Relaxed structures: Sr2PtO2S2

A uniaxial stress strained Sr2PtO2S2 along [001]. Positive strain is tensile. Indices refer to the conventional cell of the ordered crystal (Imm2). The atoms and the rest of the lattice relaxed, so that the only stress is the imposed one.

Sr2PtO2S2 (Imm2), -1% uniaxial strain along [001], relaxed in PBE (VASP):
{"group": "Imm2", "cell": {"a": 4.137, "b": 4.609, "c": 14.017}, "sites": [["O", "2a", 0, 0, 0.8382], ["O", "2b", 0, 0.5, 0.4538], ["Pt", "2a", 0, 0, 0.9833], ["S", "2a", 0, 0, 0.1597], ["S", "2b", 0, 0.5, 0.0226], ["Sr", "2a", 0, 0, 0.3702], ["Sr", "2a", 0, 0, 0.6723]]}

Sr2PtO2S2 (Imm2), -0.5% uniaxial strain along [001], relaxed in PBE (VASP):
{"group": "Imm2", "cell": {"a": 4.132, "b": 4.604, "c": 14.088}, "sites": [["O", "2a", 0, 0, 0.8384], ["O", "2b", 0, 0.5, 0.4537], ["Pt", "2a", 0, 0, 0.9832], ["S", "2a", 0, 0, 0.1593], ["S", "2b", 0, 0.5, 0.0226], ["Sr", "2a", 0, 0, 0.3702], ["Sr", "2a", 0, 0, 0.6726]]}

Sr2PtO2S2 (Imm2), +0.5% uniaxial strain along [001], relaxed in PBE (VASP):
{"group": "Imm2", "cell": {"a": 4.122, "b": 4.595, "c": 14.229}, "sites": [["O", "2a", 0, 0, 0.8388], ["O", "2b", 0, 0.5, 0.4535], ["Pt", "2a", 0, 0, 0.9829], ["S", "2a", 0, 0, 0.1585], ["S", "2b", 0, 0.5, 0.0226], ["Sr", "2a", 0, 0, 0.3705], ["Sr", "2a", 0, 0, 0.6732]]}

Sr2PtO2S2 (Imm2), +1% uniaxial strain along [001], relaxed in PBE (VASP):
{"group": "Imm2", "cell": {"a": 4.118, "b": 4.591, "c": 14.3}, "sites": [["O", "2a", 0, 0, 0.839], ["O", "2b", 0, 0.5, 0.4534], ["Pt", "2a", 0, 0, 0.9828], ["S", "2a", 0, 0, 0.1581], ["S", "2b", 0, 0.5, 0.0227], ["Sr", "2a", 0, 0, 0.3707], ["Sr", "2a", 0, 0, 0.6735]]}

Sr2PtO2S2 (Imm2), +1% uniaxial strain along [001], other dimensions held, relaxed in PBE (VASP):
{"group": "Imm2", "cell": {"a": 4.127, "b": 4.599, "c": 14.3}, "sites": [["O", "2a", 0, 0, 0.839], ["O", "2b", 0, 0.5, 0.4533], ["Pt", "2a", 0, 0, 0.9827], ["S", "2a", 0, 0, 0.158], ["S", "2b", 0, 0.5, 0.0226], ["Sr", "2a", 0, 0, 0.3708], ["Sr", "2a", 0, 0, 0.6735]]}
